Relaxed structures: K2TlGaF6

In K2TlGaF6, one F atom in 18 was replaced by O, S or Cl. All runs used one cell of 30 atoms, in which the atoms and the lattice relaxed.

K2TlGaF6 (R-3), relaxed in HSE06:
{"group": "R-3", "cell": {"a": 6.441, "c": 14.845}, "sites": [["F", "18f", 0.0297, 0.2544, 0.5748], ["Ga", "3b", 0, 0, 0.5], ["K", "6c", 0, 0, 0.2661], ["Tl", "3a", 0, 0, 0]]}

K2TlGaF6 (R-3), relaxed in PBEsol:
{"group": "R-3", "cell": {"a": 6.375, "c": 14.646}, "sites": [["F", "18f", 0.0332, 0.259, 0.5759], ["Ga", "3b", 0, 0, 0.5], ["K", "6c", 0, 0, 0.2652], ["Tl", "3a", 0, 0, 0]]}

O substituting for F in K2TlGaF6 (R-3), 1 in 18, spin-polarized, relaxed in HSE06:
30
Lattice="-3.1739 -5.4146 -0.0022 6.3196 0.0161 0.0575 0.1306 -0.0722 15.1267" pbc="T T T"
Tl -0.102 -0.214 0.261
F 3.747 -0.942 0.921
K -0.203 -3.797 1.009
F 1.401 -1.896 1.812
F 3.605 -3.463 1.862
Ga 3.142 -1.746 2.546
F 2.719 -0.021 3.234
F 4.863 -1.602 3.337
K 3.341 -5.097 4.014
F 2.512 -2.595 4.147
Tl 0.102 -3.264 4.963
F 0.639 -0.994 6.189
K 3.324 -1.453 6.334
F 1.725 -4.739 6.668
F -2.006 -3.881 6.931
Ga 3.266 -5.281 7.715
F 5.407 -1.32 8.443
F 1.73 -0.57 8.54
K 0.053 -3.821 8.948
O 2.688 -4.304 9.259
Tl 3.253 -2.235 9.82
F -1.389 -3.399 11.439
F 0.488 -5.361 11.538
F 1.211 -2.677 11.513
K 0.075 -0.214 11.522
Ga 0.091 -3.816 12.576
F -0.367 -2.302 13.648
K 3.236 -1.961 13.629
F -1.061 -4.888 13.653
F 1.588 -4.17 13.697

O substituting for F in K2TlGaF6 (R-3), 1 in 18, spin-polarized, relaxed in PBEsol:
30
Lattice="-3.1162 -5.3423 -0.0274 6.22 0.0072 0.0724 0.1659 -0.0229 14.9138" pbc="T T T"
Tl -0.105 -0.239 0.286
F 3.644 -0.928 0.856
K -0.203 -3.746 0.983
F 3.525 -3.457 1.818
F 1.336 -1.865 1.855
Ga 3.108 -1.724 2.512
F -0.394 -5.33 3.19
F 4.87 -1.587 3.206
K 3.319 -5.036 4.001
F 2.545 -2.557 4.145
Tl 0.116 -3.208 4.833
F 0.626 -1.023 6.178
K 3.286 -1.428 6.307
F 1.713 -4.632 6.511
F -1.85 -3.841 6.737
Ga 3.229 -5.148 7.625
F 5.248 -1.259 8.397
F 1.715 -0.552 8.522
K 0.093 -3.708 8.766
O 2.682 -4.12 9.098
Tl 3.238 -2.119 9.715
F 0.484 -5.279 11.29
F -1.353 -3.255 11.252
F 1.263 -2.587 11.342
K 0.106 -0.161 11.292
Ga 0.124 -3.744 12.38
F -1.055 -4.825 13.419
K 3.214 -1.93 13.415
F 1.627 -4.159 13.471
F -0.305 -2.254 13.495

O substituting for F in K2TlGaF6 (R-3), 1 in 18, spin-polarized, relaxed in r2SCAN:
30
Lattice="-3.1044 -5.3393 -0.0546 6.2173 -0.0048 0.098 0.2273 0.0169 14.9089" pbc="T T T"
Tl -0.153 -0.286 0.379
F 3.519 -0.956 0.817
K -0.213 -3.754 0.934
F 3.528 -3.448 1.83
F 1.313 -1.937 1.999
Ga 3.113 -1.719 2.512
F -0.374 -5.324 3.142
F 4.903 -1.51 3.071
K 3.358 -5.01 4.013
F 2.68 -2.521 4.188
Tl 0.188 -3.148 4.741
F 0.691 -0.991 6.155
K 3.349 -1.383 6.347
F 1.811 -4.583 6.492
F -1.781 -3.815 6.736
Ga 3.299 -5.139 7.606
F 5.305 -1.235 8.363
F 1.742 -0.532 8.506
K 0.138 -3.675 8.753
O 2.736 -4.139 9.104
Tl 3.284 -2.121 9.713
F -1.287 -3.21 11.246
F 0.507 -5.252 11.296
F 1.324 -2.597 11.355
K 0.147 -0.15 11.356
Ga 0.162 -3.727 12.378
F -1.049 -4.773 13.398
K 3.245 -1.925 13.382
F 1.637 -4.17 13.485
F -0.238 -2.224 13.479

S substituting for F in K2TlGaF6 (R-3), 1 in 18, spin-polarized, relaxed in HSE06:
30
Lattice="-3.1162 -5.4733 -0.0263 6.4758 -0.1387 -0.1654 -0.3851 0.2888 15.213" pbc="T T T"
F 1.917 -1.639 1.154
F 3.971 -3.381 1.327
F 4.475 -0.721 1.334
K 0.221 -3.745 1.456
Ga 3.372 -1.883 2.375
F 2.273 -3.04 3.418
F 2.775 -0.381 3.391
F 4.845 -2.189 3.546
K -3.048 -5.376 3.626
Tl 0.197 -3.534 5.435
F 2.154 -5.285 5.697
K 3.431 -1.845 5.799
F 0.943 -1.148 6.405
F -2.057 -4.031 6.909
Ga -0.111 0.04 7.414
F 5.129 -1.396 7.821
S 1.803 -3.987 8.447
F 0.903 -0.248 9.039
K -1.064 -3.421 9.338
Tl 2.446 -1.848 9.97
F 0.371 -2.321 11.24
K 5.767 0.007 11.351
F 0.018 -5.055 11.72
F -2.028 -3.368 11.874
Ga -0.307 -3.431 12.697
F 1.465 -3.508 13.356
F -0.731 -1.794 13.587
K 3.067 -1.519 14.068
F -0.925 -4.426 14.183
Tl -3.325 -5.09 15.112

S substituting for F in K2TlGaF6 (R-3), 1 in 18, spin-polarized, relaxed in PBEsol:
30
Lattice="-3.0841 -5.4292 -0.0077 6.3823 -0.1219 -0.1654 -0.3877 0.2405 14.8992" pbc="T T T"
F 1.851 -1.611 1.136
F 3.9 -3.358 1.271
F 4.423 -0.699 1.295
K 0.194 -3.71 1.454
Ga 3.32 -1.865 2.347
F 2.219 -3.026 3.391
F 2.745 -0.358 3.371
F 4.812 -2.202 3.491
K -2.997 -5.359 3.588
Tl 0.19 -3.509 5.361
F 2.048 -5.279 5.58
K 3.352 -1.844 5.724
F 0.876 -1.177 6.313
F -1.989 -4.04 6.74
Ga -0.156 0.052 7.302
F 4.967 -1.347 7.77
S 1.798 -3.812 8.182
F 0.863 -0.233 8.944
K -1.02 -3.418 9.131
Tl 2.472 -1.801 9.752
F 0.402 -2.312 11.015
K 5.688 0.009 11.065
F -0.042 -5.063 11.362
F -2.043 -3.299 11.604
Ga -0.313 -3.456 12.421
F 1.467 -3.627 13.056
F -0.698 -1.851 13.381
K 3.01 -1.602 13.771
F -0.943 -4.502 13.865
Tl -3.314 -5.118 14.821

S substituting for F in K2TlGaF6 (R-3), 1 in 18, spin-polarized, relaxed in r2SCAN:
30
Lattice="-3.0698 -5.4048 -0.0367 6.4003 -0.1493 -0.1449 -0.3401 0.293 14.9251" pbc="T T T"
F 1.9 -1.567 1.135
F 3.925 -3.332 1.271
F 4.474 -0.691 1.317
K 0.231 -3.667 1.434
Ga 3.355 -1.843 2.341
F 2.245 -2.995 3.37
F 2.789 -0.345 3.371
K -2.968 -5.308 3.525
F 4.829 -2.2 3.489
Tl 0.187 -3.501 5.314
F 2.119 -5.239 5.568
K 3.371 -1.845 5.714
F 0.912 -1.145 6.288
F -1.994 -3.987 6.765
Ga -0.136 0.05 7.289
F 5.019 -1.386 7.728
S 1.801 -3.88 8.264
F 0.87 -0.257 8.923
K -1.041 -3.386 9.173
Tl 2.495 -1.781 9.789
F 0.397 -2.271 11.025
K 5.723 0.007 11.143
F -0.015 -5.017 11.414
F -1.999 -3.272 11.715
Ga -0.246 -3.406 12.455
F 1.553 -3.551 13.01
F -0.603 -1.81 13.426
K 3.108 -1.553 13.787
F -0.796 -4.436 13.931
Tl -3.221 -5.004 14.787

Cl substituting for F in K2TlGaF6 (R-3), 1 in 18, relaxed in HSE06:
30
Lattice="-3.0856 -5.5942 -0.0721 6.3999 -0.1327 -0.1507 -0.3462 0.3926 15.164" pbc="T T T"
F 3.827 -3.209 1.127
K 0.194 -3.602 1.266
F 1.761 -1.431 1.301
F 4.334 -0.566 1.451
Ga 3.273 -1.857 2.39
F 2.232 -3.173 3.302
F 4.788 -2.297 3.46
F 2.723 -0.515 3.626
K 0.026 -0.005 3.605
Tl 0.206 -3.778 5.136
F 2.115 -5.506 5.697
K 3.412 -2.001 5.88
F 0.875 -1.398 6.368
F -1.966 -4.327 6.709
Ga -0.033 -0.11 7.363
F 5.087 -1.402 7.939
Cl 2.095 -3.966 8.381
F 1.012 -0.295 8.935
K -0.836 -3.575 9.113
Tl 2.717 -1.728 10.258
K 5.832 -0.05 11.086
F 0.432 -2.377 11.157
F -1.917 -3.592 11.64
F 0.344 -4.975 11.955
Ga -0.313 -3.327 12.652
F -0.979 -1.669 13.307
F 1.296 -3.093 13.638
F -1.042 -4.261 14.144
K 2.982 -1.171 14.143
Tl 2.956 -4.97 14.744

Cl substituting for F in K2TlGaF6 (R-3), 1 in 18, relaxed in PBEsol:
30
Lattice="-3.0463 -5.5122 -0.0559 6.3291 -0.1363 -0.1529 -0.3533 0.3524 14.9587" pbc="T T T"
F 3.819 -3.184 1.096
K 0.205 -3.572 1.157
F 1.726 -1.409 1.224
F 4.288 -0.542 1.46
Ga 3.207 -1.853 2.36
F 2.137 -3.189 3.214
F 4.689 -2.29 3.48
F 2.609 -0.531 3.605
K -0.025 -0.01 3.607
Tl 0.138 -3.733 5.001
F 2.004 -5.437 5.652
K 3.306 -1.984 5.843
F 0.757 -1.454 6.317
F -1.935 -4.291 6.573
Ga -0.087 -0.099 7.3
F 4.939 -1.367 7.93
Cl 2.147 -3.881 8.288
F 1.02 -0.303 8.838
K -0.745 -3.523 8.96
Tl 2.828 -1.638 10.076
K 5.862 -0.041 10.967
F 0.57 -2.331 11.053
F -1.852 -3.458 11.391
F 0.36 -4.956 11.737
Ga -0.274 -3.306 12.473
F -0.915 -1.648 13.184
F 1.282 -3.176 13.567
F -1.107 -4.292 13.884
K 2.943 -1.234 13.913
Tl 2.912 -5.023 14.632

Cl substituting for F in K2TlGaF6 (R-3), 1 in 18, relaxed in r2SCAN:
30
Lattice="-3.0737 -5.5489 -0.0756 6.3302 -0.1072 -0.1378 -0.3167 0.387 14.895" pbc="T T T"
F 3.712 -3.197 1.09
K 0.154 -3.547 1.315
F 1.707 -1.355 1.319
F 4.31 -0.554 1.382
Ga 3.248 -1.818 2.35
F 2.218 -3.1 3.312
F 4.795 -2.292 3.352
K 0.085 0.001 3.49
F 2.773 -0.452 3.582
Tl 0.217 -3.733 5.073
F 2.083 -5.477 5.564
K 3.395 -1.98 5.769
F 0.885 -1.405 6.252
F -1.934 -4.305 6.566
Ga -0.024 -0.115 7.236
F 5.016 -1.357 7.852
Cl 2.089 -3.879 8.21
F 1.031 -0.318 8.798
K -0.832 -3.569 8.941
Tl 2.728 -1.702 10.157
K 5.769 -0.051 10.846
F 0.426 -2.371 10.932
F -1.922 -3.608 11.435
F 0.354 -4.935 11.765
Ga -0.323 -3.292 12.439
F -1.018 -1.637 13.039
F 1.274 -3.008 13.422
F -1.028 -4.199 13.947
K 2.941 -1.127 13.908
Tl 2.882 -4.912 14.406
